Crystal record: Hf2ZrTiSi4 (Pmm2)

The starting structure is that of TiSi (Pmm2), with 1/2 of the Ti replaced by Hf and 1/4 of the Ti replaced by Zr in one ordered arrangement.

Structure relaxed by PBEsol in our DFT code. Relaxed separately: the machine-learned potential PET-MAD-S 1.6.

Computing times, on virtual CPUs of a shared Intel Xeon (Granite Rapids) server
Method | k-points | One run
PBEsol (our DFT code) | 10×5×8 | 3.3 min on 1 CPU
LAK (VASP) | 10×5×8 | not given
PET-MAD-S 1.6 | n/a | under 1 s on 1 CPU
One run is the wall time to compute the 8-atom cell from scratch, at fixed geometry with those k-points, plus any analysis of its bands, orbitals and charges, which differs between methods.

A machine-learned potential finds that this structure, once disturbed, distorts and gains at least 324 meV per atom. The density of states is a broadened average over interpolated bands, and can be 20% or more from the value at the Fermi level itself.

Formation energy (eV/atom): PBEsol gives −0.569, PET-MAD-S 1.6 gives −0.501
Volume per atom (Å³): PBEsol gives 16.65, PET-MAD-S 1.6 gives 17.10
Density of states at E_F (states/eV per atom): PBEsol gives 0.42

It has no band gap in PBEsol.

At 0 K, PET-MAD-S 1.6 finds it unstable against strain.

Orthorhombic, Pmm2 (No. 25), with a = 3.760 Å, b = 7.515 Å, c = 4.714 Å
Si 2g (0, 0.251, 0.595), 2h (1/2, 0.239, 0.015)
Ti 1a (0, 0, 0.001)
Zr 1c (1/2, 0, 0.493)
Hf 1b (0, 1/2, 0.099), 1d (1/2, 1/2, 0.594)